Relaxed structures: MgAg2SiS4

The Mg and Ag atoms of MgAg2SiS4 were arranged in different patterns on the sites that they share. All patterns used one cell of 16 atoms with 6 of these sites, and the atoms and the lattice relaxed.

MgAg2SiS4 (I-42m), relaxed in PBEsol (VASP):
{"group": "I-42m", "cell": {"a": 5.478, "c": 11.245}, "sites": [["Ag", "4d", 0, 0.5, 0.25], ["Mg", "2b", 0, 0, 0.5], ["S", "8i", 0.2241, 0.2241, 0.8884], ["Si", "2a", 0, 0, 0]]}
